Relaxed structures: SrCoRuGe2

One point defect at a time was put into SrCoRuGe2: Co vacancy; Ge vacancy; Ru interstitial. The perfect cell has 25 atoms. Its lattice was held, and the atoms relaxed.

SrCoRuGe2 (I-4m2), relaxed in PBEsol:
{"group": "I-4m2", "cell": {"a": 4.124, "c": 10.505}, "sites": [["Co", "2c", 0, 0.5, 0.25], ["Ge", "4e", 0, 0, 0.3628], ["Ru", "2d", 0, 0.5, 0.75], ["Sr", "2a", 0, 0, 0]]}

SrCoRuGe2 (I-4m2), relaxed in r2SCAN+rVV10:
{"group": "I-4m2", "cell": {"a": 4.139, "c": 10.578}, "sites": [["Co", "2c", 0, 0.5, 0.25], ["Ge", "4e", 0, 0, 0.3608], ["Ru", "2d", 0, 0.5, 0.75], ["Sr", "2a", 0, 0, 0]]}

A neutral Co vacancy in SrCoRuGe2 (I-4m2), 25-atom cell, relaxed in r2SCAN:
{"group": "I-4", "cell": {"a": 9.285, "c": 10.67}, "sites": [["Co", "8g", 0.0979, 0.7991, 0.7469], ["Ge", "4e", 0, 0, 0.3664], ["Ge", "8g", 0.0991, 0.3013, 0.8622], ["Ge", "8g", 0.1032, 0.2928, 0.145], ["Ru", "2d", 0, 0.5, 0.75], ["Ru", "8g", 0.1014, 0.8037, 0.251], ["Sr", "2a", 0, 0, 0], ["Sr", "8g", 0.0995, 0.3031, 0.4955]]}

A neutral Co vacancy in SrCoRuGe2 (I-4m2), 25-atom cell, relaxed in PBEsol:
{"group": "I-4", "cell": {"a": 9.221, "c": 10.505}, "sites": [["Co", "8g", 0.0983, 0.7986, 0.7474], ["Ge", "4e", 0, 0, 0.3683], ["Ge", "8g", 0.0986, 0.3018, 0.8665], ["Ge", "8g", 0.1022, 0.2948, 0.1428], ["Ru", "2d", 0, 0.5, 0.75], ["Ru", "8g", 0.1023, 0.8044, 0.2504], ["Sr", "2a", 0, 0, 0], ["Sr", "8g", 0.0999, 0.3021, 0.4957]]}

A neutral Co vacancy in SrCoRuGe2 (I-4m2), 25-atom cell, relaxed in r2SCAN+rVV10:
{"group": "I-4", "cell": {"a": 9.254, "c": 10.578}, "sites": [["Co", "8g", 0.0979, 0.799, 0.7472], ["Ge", "4e", 0, 0, 0.3671], ["Ge", "8g", 0.0991, 0.3015, 0.8639], ["Ge", "8g", 0.103, 0.2933, 0.1436], ["Ru", "2d", 0, 0.5, 0.75], ["Ru", "8g", 0.1016, 0.8037, 0.2508], ["Sr", "2a", 0, 0, 0], ["Sr", "8g", 0.0995, 0.303, 0.4954]]}

A neutral Ge vacancy in SrCoRuGe2 (I-4m2), 25-atom cell, relaxed in r2SCAN:
24
Lattice="2.0762 -6.2287 5.3348 -2.0762 6.2287 5.3348 -6.2287 -2.0762 -5.3348" pbc="T T T"
Co -4.198 -2.088 -2.745
Ru -6.229 0 -2.659
Sr -4.146 -4.129 -0.003
Sr -4.148 -0.005 0.013
Ge -2.046 -6.224 1.53
Ge -6.176 2.067 1.539
Ge -2.107 2.071 1.53
Ge -2.076 -2.076 1.563
Co -2.09 -4.17 2.683
Ru 0.017 -2.167 2.696
Ru -4.169 -1.986 2.696
Co -6.229 0 2.657
Co -2.063 0.017 2.683
Ru -4.131 2.753 2.773
Ge 0.002 -4.386 3.698
Ge -4.155 0.234 3.698
Ge -4.16 -4.129 3.818
Ge 0.008 -0.024 3.818
Sr -2.076 -2.076 5.24
Sr -2.081 2.081 5.348
Sr -2.082 6.206 5.332
Ge -0.053 0.01 6.874
Co 0.045 -2.065 7.924
Ru -2.098 -0.677 8.108

A neutral Ge vacancy in SrCoRuGe2 (I-4m2), 25-atom cell, relaxed in PBEsol:
24
Lattice="2.0618 -6.1854 5.2526 -2.0618 6.1854 5.2526 -6.1854 -2.0618 -5.2526" pbc="T T T"
Co -4.18 -2.072 -2.696
Ru -6.185 0 -2.618
Sr -4.122 -4.101 -0.003
Sr -4.119 -0.014 0.012
Ge -2.025 -6.175 1.475
Ge -2.062 -2.062 1.5
Ge -6.123 2.051 1.492
Ge -2.099 2.052 1.475
Co -2.081 -4.135 2.638
Co -6.185 0 2.616
Co -2.043 0.011 2.638
Ru 0.017 -2.155 2.656
Ru -4.141 -1.969 2.656
Ru -4.101 2.753 2.746
Ge -0.002 -4.373 3.66
Ge -4.122 0.249 3.66
Ge -4.126 -4.1 3.799
Ge 0.002 -0.023 3.799
Sr -2.062 -2.062 5.153
Sr -2.063 6.162 5.249
Sr -2.066 2.075 5.265
Ge -0.063 0.011 6.744
Co 0.057 -2.051 7.809
Ru -2.085 -0.691 7.999

A neutral Ge vacancy in SrCoRuGe2 (I-4m2), 25-atom cell, relaxed in r2SCAN+rVV10:
24
Lattice="2.0693 -6.208 5.289 -2.0693 6.208 5.289 -6.208 -2.0693 -5.289" pbc="T T T"
Co -4.183 -2.08 -2.72
Ru -6.208 0 -2.64
Sr -4.134 -4.113 -0.003
Sr -4.134 -0.008 0.015
Ge -2.038 -6.202 1.497
Ge -2.069 -2.069 1.531
Ge -6.153 2.059 1.514
Ge -2.101 2.064 1.497
Co -6.208 0 2.638
Co -2.083 -4.157 2.659
Ru 0.016 -2.158 2.673
Ru -4.155 -1.981 2.673
Co -2.056 0.018 2.659
Ru -4.116 2.739 2.756
Ge 0.001 -4.369 3.686
Ge -4.14 0.231 3.686
Ge -4.145 -4.117 3.799
Ge 0.006 -0.021 3.799
Sr -2.069 -2.069 5.192
Sr -2.074 2.077 5.304
Sr -2.074 6.183 5.286
Ge -0.055 0.01 6.803
Co 0.044 -2.059 7.858
Ru -2.092 -0.669 8.045

A neutral Ru interstitial in SrCoRuGe2 (I-4m2), 25-atom cell, relaxed in r2SCAN:
26
Lattice="2.0762 -6.2287 5.3348 -2.0762 6.2287 5.3348 -6.2287 -2.0762 -5.3348" pbc="T T T"
Ru -6.317 0.028 -2.865
Co -4.115 -2.094 -2.812
Sr -4.181 -4.136 -0.099
Sr -4.224 -0.389 -0.108
Ge -6.123 2.057 1.321
Ge -2.182 2.096 1.321
Ge -2.101 -6.257 1.373
Ge -2.051 -2.048 1.373
Ru 0.089 -2.104 2.47
Co -2.114 0.018 2.522
Ru -2.076 -4.152 2.554
Ru -4.121 -2.054 2.63
Co -6.256 0.028 2.645
Ru -4.152 2.076 2.593
Ge 0 0 3.54
Ge -4.12 -4.171 3.794
Ge -0.033 -4.134 3.794
Ge -4.171 0.03 3.771
Ge -4.134 4.122 3.771
Co -2.076 -4.152 5.211
Sr -2.004 -1.687 5.226
Sr -2.048 2.06 5.236
Ge 0 0 6.92
Co 0.027 -2.104 7.98
Ru -2.108 -0.022 7.965
Sr 0 0 10.563

A neutral Ru interstitial in SrCoRuGe2 (I-4m2), 25-atom cell, relaxed in PBEsol:
26
Lattice="2.0618 -6.1854 5.2526 -2.0618 6.1854 5.2526 -6.1854 -2.0618 -5.2526" pbc="T T T"
Co -4.086 -2.08 -2.755
Ru -6.268 0.023 -2.809
Sr -4.152 -4.1 -0.096
Sr -4.187 -0.378 -0.108
Ge -2.092 -6.222 1.315
Ge -2.032 -2.025 1.315
Ge -6.088 2.046 1.285
Ge -2.159 2.078 1.285
Ru 0.083 -2.085 2.443
Ru -2.062 -4.124 2.503
Co -2.099 0.018 2.497
Ru -4.091 -2.04 2.576
Co -6.209 0.024 2.592
Ru -4.124 2.062 2.564
Ge 0 0 3.547
Ge -4.148 0.024 3.748
Ge -4.099 4.1 3.748
Ge -4.104 -4.138 3.753
Ge -0.02 -4.109 3.753
Co -2.062 -4.124 5.126
Sr -1.999 -1.684 5.144
Sr -2.034 2.039 5.157
Ge 0 0 6.755
Co 0.023 -2.086 7.845
Ru -2.094 -0.022 7.829
Sr 0 0 10.4

A neutral Ru interstitial in SrCoRuGe2 (I-4m2), 25-atom cell, relaxed in r2SCAN+rVV10:
26
Lattice="2.0693 -6.208 5.289 -2.0693 6.208 5.289 -6.208 -2.0693 -5.289" pbc="T T T"
Co -4.101 -2.087 -2.784
Ru -6.293 0.026 -2.836
Sr -4.17 -4.117 -0.098
Sr -4.209 -0.384 -0.108
Ge -2.096 -6.24 1.346
Ge -2.042 -2.038 1.346
Ge -6.107 2.051 1.302
Ge -2.171 2.087 1.302
Ru -2.069 -4.139 2.529
Ru 0.085 -2.095 2.453
Co -2.107 0.018 2.505
Ru -4.107 -2.047 2.604
Co -6.233 0.027 2.618
Ru -4.139 2.069 2.574
Ge 0 0 3.534
Ge -4.113 -4.155 3.77
Ge -0.026 -4.122 3.77
Ge -4.16 0.029 3.753
Ge -4.118 4.11 3.753
Co -2.069 -4.139 5.163
Sr -2 -1.685 5.181
Sr -2.038 2.048 5.191
Ge 0 0 6.838
Co 0.025 -2.096 7.907
Ru -2.101 -0.023 7.893
Sr 0 0 10.472
